Relaxed structures: Zr4Au3In

One point defect at a time was put into Zr4Au3In: Zr-on-In antisite; Au vacancy (site 2 of 3). The perfect cell has 32 atoms. Its lattice was held, and the atoms relaxed.

Zr4Au3In (P4/mmm), relaxed in r2SCAN+SOC:
{"group": "P4/mmm", "cell": {"a": 4.364, "c": 8.372}, "sites": [["Au", "1a", 0, 0, 0], ["Au", "1b", 0, 0, 0.5], ["Au", "1c", 0.5, 0.5, 0], ["In", "1d", 0.5, 0.5, 0.5], ["Zr", "4i", 0, 0.5, 0.2416]]}

A neutral Zr-on-In antisite in Zr4Au3In (P4/mmm), 32-atom cell, relaxed in r2SCAN:
{"group": "I4/mmm", "cell": {"a": 8.752, "c": 16.738}, "sites": [["Au", "4d", 0, 0.5, 0.25], ["Au", "4e", 0, 0, 0.249], ["Au", "8f", 0.25, 0.25, 0.25], ["Au", "8h", 0.2471, 0.2471, 0.5], ["In", "2a", 0, 0, 0], ["In", "4c", 0, 0.5, 0], ["Zr", "2b", 0, 0, 0.5], ["Zr", "16n", 0, 0.2503, 0.1275], ["Zr", "16n", 0, 0.251, 0.3695]]}

A neutral Zr-on-In antisite in Zr4Au3In (P4/mmm), 32-atom cell, relaxed in PBEsol:
{"group": "I4/mmm", "cell": {"a": 8.618, "c": 16.725}, "sites": [["Au", "4d", 0, 0.5, 0.25], ["Au", "4e", 0, 0, 0.2491], ["Au", "8f", 0.25, 0.25, 0.25], ["Au", "8h", 0.2486, 0.2486, 0.5], ["In", "2a", 0, 0, 0], ["In", "4c", 0, 0.5, 0], ["Zr", "2b", 0, 0, 0.5], ["Zr", "16n", 0, 0.2506, 0.3698], ["Zr", "16n", 0, 0.2507, 0.1278]]}

A neutral Zr-on-In antisite in Zr4Au3In (P4/mmm), 32-atom cell, relaxed in r2SCAN+SOC:
{"group": "I4/mmm", "cell": {"a": 8.728, "c": 16.744}, "sites": [["Au", "4d", 0, 0.5, 0.25], ["Au", "4e", 0, 0, 0.2489], ["Au", "8f", 0.25, 0.25, 0.25], ["Au", "8h", 0.2473, 0.2473, 0.5], ["In", "2a", 0, 0, 0], ["In", "4c", 0, 0.5, 0], ["Zr", "2b", 0, 0, 0.5], ["Zr", "16n", 0, 0.2503, 0.1279], ["Zr", "16n", 0, 0.251, 0.3692]]}

A neutral Au vacancy (site 2 of 3) in Zr4Au3In (P4/mmm), 32-atom cell, relaxed in r2SCAN:
{"group": "I4/mmm", "cell": {"a": 8.752, "c": 16.738}, "sites": [["Au", "2b", 0, 0, 0.5], ["Au", "4c", 0, 0.5, 0], ["Au", "4d", 0, 0.5, 0.25], ["Au", "4e", 0, 0, 0.2414], ["Au", "8f", 0.25, 0.25, 0.25], ["In", "8h", 0.2463, 0.2463, 0.5], ["Zr", "16n", 0, 0.2482, 0.3684], ["Zr", "16n", 0, 0.2542, 0.1265]]}

A neutral Au vacancy (site 2 of 3) in Zr4Au3In (P4/mmm), 32-atom cell, relaxed in PBEsol:
{"group": "I4/mmm", "cell": {"a": 8.618, "c": 16.725}, "sites": [["Au", "2b", 0, 0, 0.5], ["Au", "4c", 0, 0.5, 0], ["Au", "4d", 0, 0.5, 0.25], ["Au", "4e", 0, 0, 0.2441], ["Au", "8f", 0.25, 0.25, 0.25], ["In", "8h", 0.2473, 0.2473, 0.5], ["Zr", "16n", 0, 0.2487, 0.3693], ["Zr", "16n", 0, 0.2538, 0.1273]]}

A neutral Au vacancy (site 2 of 3) in Zr4Au3In (P4/mmm), 32-atom cell, relaxed in r2SCAN+SOC:
{"group": "I4/mmm", "cell": {"a": 8.728, "c": 16.744}, "sites": [["Au", "2b", 0, 0, 0.5], ["Au", "4c", 0, 0.5, 0], ["Au", "4d", 0, 0.5, 0.25], ["Au", "4e", 0, 0, 0.2407], ["Au", "8f", 0.25, 0.25, 0.25], ["In", "8h", 0.2463, 0.2463, 0.5], ["Zr", "16n", 0, 0.2478, 0.3682], ["Zr", "16n", 0, 0.2552, 0.1269]]}
